Relaxed structures: Al8Se7S

In Al8Se7S, one Al atom in 16 (site 8 of 8) was replaced by Si, Cd or Pb. All runs used one cell of 32 atoms, in which the atoms and the lattice relaxed.

Si substituting for Al (site 8 of 8) in Al8Se7S (Cm), 1 in 16, spin-polarized, relaxed in PBE+D3(BJ):
32
Lattice="1.2511 3.6918 -6.2685 -1.2513 3.6933 6.2693 15.2303 -1.8459 6.2427" pbc="T T T"
Al 1.916 1.847 -2.823
S 2.722 3.696 -1.623
Al 7.092 3.619 -0.75
Al 15.264 1.848 -0.269
Al 9.571 3.641 -0.271
Se 5.589 1.845 -0.019
Al 1.306 3.693 0.229
Se 10.627 1.845 0.991
Se 2.233 5.541 1.546
Se 2.232 1.846 1.555
Al 6.493 1.846 2.246
Si 6.484 5.539 2.339
Al 8.963 1.845 2.77
Al 8.914 5.537 2.82
Al 14.633 0 2.895
Al 14.627 3.695 2.894
Se 5.143 -0.032 3.14
Se 5.142 3.723 3.14
Al 0.654 1.848 3.448
Se 13.246 1.846 3.69
Se 9.849 -0.01 4.092
Se 9.849 3.699 4.093
S 1.469 3.691 4.647
Al 5.841 3.765 5.518
Al 14.021 1.847 6.003
Al 8.32 3.742 5.999
Se 4.494 1.846 6.328
Al 0.049 3.695 6.497
Se 12.65 0.005 6.83
Se 12.654 3.691 6.833
Se 9.231 1.845 7.242
Se 11.988 1.85 9.954

Pb substituting for Al (site 8 of 8) in Al8Se7S (Cm), 1 in 16, relaxed in PBE+D3(BJ):
32
Lattice="1.1959 3.6872 -6.3386 -1.2606 3.7436 6.359 15.3517 -1.9721 6.3933" pbc="T T T"
Al 1.885 1.85 -2.88
S 2.635 3.718 -1.664
Al 7.016 3.698 -0.787
Al 9.531 3.585 -0.225
Se 5.784 1.775 0.09
Al 1.25 3.734 0.221
Se 10.454 1.71 1.055
Se 2.2 1.888 1.534
Se 2.168 5.6 1.543
Pb 6.79 5.901 2.261
Al 6.397 1.911 2.469
Al 8.927 1.709 2.976
Al 14.694 3.586 3.005
Se 5.108 3.857 3.139
Al 9.35 5.259 3.15
Se 4.929 0.154 3.314
Al 0.66 1.892 3.471
Se 13.343 1.713 3.817
Se 9.987 -0.122 4.277
Se 10.088 3.371 4.412
S 1.436 3.752 4.687
Al 5.803 3.668 5.458
Se 4.35 1.832 6.146
Al 8.301 3.562 6.129
Al 14.083 1.745 6.156
Al 14.063 5.463 6.166
Al 0.038 3.764 6.564
Se 12.753 -0.127 7.005
Se 12.726 3.598 7.018
Se 9.378 1.724 7.409
Al 13.467 3.607 9.356
Se 12.103 1.743 10.172
